Relaxed structures: La2ScAlO6

In La2ScAlO6, every Al atom was replaced by Ga or In. Each began in the structure of La2ScAlO6, and the atoms and the lattice relaxed within its symmetry.

La2ScAlO6 (C2/m), relaxed in r2SCAN+rVV10:
{"group": "C2/m", "cell": {"a": 9.551, "b": 5.51, "c": 5.564, "beta": 125.21}, "sites": [["Al", "2c", 0, 0, 0.5], ["La", "4i", 0.2485, 0.5, 0.7418], ["O", "4i", 0.2394, 0, 0.8167], ["O", "8j", 0.0416, 0.2412, 0.3036], ["Sc", "2b", 0, 0.5, 0]]}

La2ScGaO6 (C2/m), unstable to distortion according to a learned potential, relaxed in PBEsol:
{"group": "C2/m", "cell": {"a": 9.652, "b": 5.56, "c": 5.62, "beta": 125.04}, "sites": [["Ga", "2c", 0, 0, 0.5], ["La", "4i", 0.248, 0.5, 0.7364], ["O", "4i", 0.2448, 0, 0.8376], ["O", "8j", 0.0518, 0.2462, 0.3085], ["Sc", "2b", 0, 0.5, 0]]}

La2ScGaO6 (C2/m), unstable to distortion according to a learned potential, relaxed in r2SCAN:
{"group": "C2/m", "cell": {"a": 9.701, "b": 5.59, "c": 5.641, "beta": 125.05}, "sites": [["Ga", "2c", 0, 0, 0.5], ["La", "4i", 0.2482, 0.5, 0.7379], ["O", "4i", 0.2442, 0, 0.834], ["O", "8j", 0.0495, 0.2455, 0.3068], ["Sc", "2b", 0, 0.5, 0]]}

La2ScGaO6 (C2/m), unstable to distortion according to a learned potential, relaxed in r2SCAN+rVV10:
{"group": "C2/m", "cell": {"a": 9.671, "b": 5.572, "c": 5.631, "beta": 125.13}, "sites": [["Ga", "2c", 0, 0, 0.5], ["La", "4i", 0.2482, 0.5, 0.7386], ["O", "4i", 0.2441, 0, 0.833], ["O", "8j", 0.0488, 0.2455, 0.3061], ["Sc", "2b", 0, 0.5, 0]]}

La2ScInO6 (C2/m), relaxed in PBEsol:
{"group": "C2/m", "cell": {"a": 9.989, "b": 5.734, "c": 5.751, "beta": 124.9}, "sites": [["In", "2c", 0, 0, 0.5], ["La", "4i", 0.2496, 0.5, 0.7699], ["O", "4i", 0.2445, 0.5, 0.3599], ["O", "8j", 0.067, 0.2538, 0.8216], ["Sc", "2b", 0, 0.5, 0]]}

La2ScInO6 (C2/m), relaxed in r2SCAN:
{"group": "C2/m", "cell": {"a": 10.039, "b": 5.766, "c": 5.777, "beta": 124.92}, "sites": [["In", "2c", 0, 0, 0.5], ["La", "4i", 0.2497, 0.5, 0.7684], ["O", "4i", 0.2452, 0.5, 0.3585], ["O", "8j", 0.0649, 0.2533, 0.8188], ["Sc", "2b", 0, 0.5, 0]]}

La2ScInO6 (C2/m), relaxed in r2SCAN+rVV10:
{"group": "C2/m", "cell": {"a": 10.003, "b": 5.744, "c": 5.77, "beta": 125.02}, "sites": [["In", "2c", 0, 0, 0.5], ["La", "4i", 0.2496, 0.5, 0.7676], ["O", "4i", 0.2453, 0.5, 0.3578], ["O", "8j", 0.0645, 0.2533, 0.8184], ["Sc", "2b", 0, 0.5, 0]]}

La2ScGaO6 (C2/m), held on the lattice of La2ScAlO6, relaxed in HSE06:
{"group": "C2/m", "cell": {"a": 9.558, "b": 5.513, "c": 5.561, "beta": 125.05}, "sites": [["Ga", "2c", 0, 0, 0.5], ["La", "4i", 0.2483, 0.5, 0.7382], ["O", "4i", 0.2442, 0, 0.8337], ["O", "8j", 0.0495, 0.2457, 0.3064], ["Sc", "2b", 0, 0.5, 0]]}

La2ScGaO6 (C2/m), held on the lattice of La2ScAlO6, relaxed in PBEsol:
{"group": "C2/m", "cell": {"a": 9.526, "b": 5.496, "c": 5.554, "beta": 125.14}, "sites": [["Ga", "2c", 0, 0, 0.5], ["La", "4i", 0.2483, 0.5, 0.7383], ["O", "4i", 0.2444, 0, 0.8348], ["O", "8j", 0.05, 0.2461, 0.3066], ["Sc", "2b", 0, 0.5, 0]]}

La2ScGaO6 (C2/m), held on the lattice of La2ScAlO6, relaxed in r2SCAN:
{"group": "C2/m", "cell": {"a": 9.578, "b": 5.526, "c": 5.575, "beta": 125.15}, "sites": [["Ga", "2c", 0, 0, 0.5], ["La", "4i", 0.2485, 0.5, 0.7396], ["O", "4i", 0.2439, 0, 0.8313], ["O", "8j", 0.0478, 0.2454, 0.305], ["Sc", "2b", 0, 0.5, 0]]}

La2ScGaO6 (C2/m), held on the lattice of La2ScAlO6, relaxed in r2SCAN+rVV10:
{"group": "C2/m", "cell": {"a": 9.551, "b": 5.51, "c": 5.564, "beta": 125.21}, "sites": [["Ga", "2c", 0, 0, 0.5], ["La", "4i", 0.2485, 0.5, 0.7402], ["O", "4i", 0.2439, 0, 0.8304], ["O", "8j", 0.0473, 0.2454, 0.3044], ["Sc", "2b", 0, 0.5, 0]]}
